Relaxed structures: RuIr

One point defect at a time was put into RuIr: Ru vacancy; Ir-on-Ru antisite; Ir vacancy. The perfect cell has 36 atoms. Its lattice was held, and the atoms relaxed.

RuIr (P-6m2), relaxed in LDA (Quantum ESPRESSO):
{"group": "P-6m2", "cell": {"a": 2.697, "c": 4.277}, "sites": [["Ir", "1d", "1/3", "2/3", 0.5], ["Ru", "1a", 0, 0, 0]]}

A neutral Ru vacancy in RuIr (P-6m2), 36-atom cell, relaxed in LDA (Quantum ESPRESSO):
{"group": "P-6m2", "cell": {"a": 8.092, "c": 8.553}, "sites": [["Ir", "6n", 0.1088, 0.2175, 0.2467], ["Ir", "6n", 0.1122, 0.5561, 0.2505], ["Ir", "6n", 0.4422, 0.2211, 0.2496], ["Ru", "1b", 0, 0, 0.5], ["Ru", "1c", "1/3", "2/3", 0], ["Ru", "1d", "1/3", "2/3", 0.5], ["Ru", "1e", "2/3", "1/3", 0], ["Ru", "1f", "2/3", "1/3", 0.5], ["Ru", "6l", 0.3358, 0.0013, 0], ["Ru", "6m", 0.3327, 0.0008, 0.5]]}

A neutral Ir-on-Ru antisite in RuIr (P-6m2), 36-atom cell, relaxed in LDA (Quantum ESPRESSO):
{"group": "P-6m2", "cell": {"a": 8.092, "c": 8.553}, "sites": [["Ir", "1a", 0, 0, 0], ["Ir", "6n", 0.1112, 0.5556, 0.2503], ["Ir", "6n", 0.1114, 0.2228, 0.2511], ["Ir", "6n", 0.4445, 0.2223, 0.2502], ["Ru", "1b", 0, 0, 0.5], ["Ru", "1c", "1/3", "2/3", 0], ["Ru", "1d", "1/3", "2/3", 0.5], ["Ru", "1e", "2/3", "1/3", 0], ["Ru", "1f", "2/3", "1/3", 0.5], ["Ru", "6l", 0.0001, 0.3351, 0], ["Ru", "6m", 0.3335, 0.0002, 0.5]]}

A neutral Ir vacancy in RuIr (P-6m2), 36-atom cell, relaxed in LDA (Quantum ESPRESSO):
{"group": "P-6m2", "cell": {"a": 8.092, "c": 8.553}, "sites": [["Ir", "1b", 0, 0, 0.5], ["Ir", "1c", "1/3", "2/3", 0], ["Ir", "1d", "1/3", "2/3", 0.5], ["Ir", "1e", "2/3", "1/3", 0], ["Ir", "1f", "2/3", "1/3", 0.5], ["Ir", "6l", 0.0011, 0.3304, 0], ["Ir", "6m", 0.0003, 0.3324, 0.5], ["Ru", "6n", 0.2158, 0.1079, 0.2468], ["Ru", "6n", 0.2208, 0.4416, 0.2484], ["Ru", "6n", 0.556, 0.112, 0.2486]]}
